Relaxed structures: NaGeP

In NaGeP, every Na atom was replaced by Li, K or Cs. Each began in the structure of NaGeP, and the atoms and the lattice relaxed within its symmetry.

NaGeP (P3m1), relaxed in vdW-DF3-opt1 (Quantum ESPRESSO):
{"group": "P3m1", "cell": {"a": 3.63, "c": 5.647}, "sites": [["Ge", "1b", "1/3", "2/3", 0.4229], ["Na", "1a", 0, 0, 0.0028], ["P", "1c", "2/3", "1/3", 0.633]]}

NaGeP (P3m1), relaxed in SCAN (GPAW):
{"group": "P3m1", "cell": {"a": 3.632, "c": 5.682}, "sites": [["Ge", "1b", "1/3", "2/3", 0.4255], ["Na", "1a", 0, 0, 0.0011], ["P", "1c", "2/3", "1/3", 0.6321]]}

LiGeP (P3m1), relaxed in vdW-DF3-opt1 (Quantum ESPRESSO):
{"group": "P3m1", "cell": {"a": 3.563, "c": 5.113}, "sites": [["Ge", "1b", "1/3", "2/3", 0.4148], ["Li", "1a", 0, 0, 0.988], ["P", "1c", "2/3", "1/3", 0.6558]]}

LiGeP (P3m1), relaxed in SCAN (GPAW):
{"group": "P3m1", "cell": {"a": 3.565, "c": 5.211}, "sites": [["Ge", "1b", "1/3", "2/3", 0.4192], ["Li", "1a", 0, 0, 0.9874], ["P", "1c", "2/3", "1/3", 0.652]]}

KGeP (P3m1), relaxed in vdW-DF3-opt1 (Quantum ESPRESSO):
{"group": "P3m1", "cell": {"a": 3.748, "c": 6.102}, "sites": [["Ge", "1b", "1/3", "2/3", 0.4334], ["K", "1a", 0, 0, 0.0037], ["P", "1c", "2/3", "1/3", 0.6215]]}

KGeP (P3m1), relaxed in SCAN (GPAW):
{"group": "P3m1", "cell": {"a": 3.747, "c": 6.189}, "sites": [["Ge", "1b", "1/3", "2/3", 0.4358], ["K", "1a", 0, 0, 0.0032], ["P", "1c", "2/3", "1/3", 0.6196]]}

CsGeP (P3m1), relaxed in PBEsol (Quantum ESPRESSO):
{"group": "P3m1", "cell": {"a": 3.858, "c": 6.518}, "sites": [["Cs", "1a", 0, 0, 0.003], ["Ge", "1b", "1/3", "2/3", 0.4435], ["P", "1c", "2/3", "1/3", 0.6121]]}

CsGeP (P3m1), relaxed in vdW-DF3-opt1 (Quantum ESPRESSO):
{"group": "P3m1", "cell": {"a": 3.875, "c": 6.513}, "sites": [["Cs", "1a", 0, 0, 0.0048], ["Ge", "1b", "1/3", "2/3", 0.4421], ["P", "1c", "2/3", "1/3", 0.6118]]}

CsGeP (P3m1), relaxed in SCAN (GPAW):
{"group": "P3m1", "cell": {"a": 3.875, "c": 6.693}, "sites": [["Cs", "1a", 0, 0, 0.0042], ["Ge", "1b", "1/3", "2/3", 0.4449], ["P", "1c", "2/3", "1/3", 0.6095]]}
